Relaxed structures: Pt2Sb

In Pt2Sb, every Sb atom was replaced by P, As or Bi. Each began in the structure of Pt2Sb, and the atoms and the lattice relaxed within its symmetry.

Pt2Bi (P4/nmm), held on the lattice of Pt2Sb, relaxed in PBE (VASP):
{"group": "P4/nmm", "origin": 2, "cell": {"a": 3.999, "c": 6.994}, "sites": [["Bi", "2c", 0.25, 0.25, 0.337], ["Pt", "2a", 0.25, 0.75, 0], ["Pt", "2c", 0.25, 0.25, 0.7321]]}
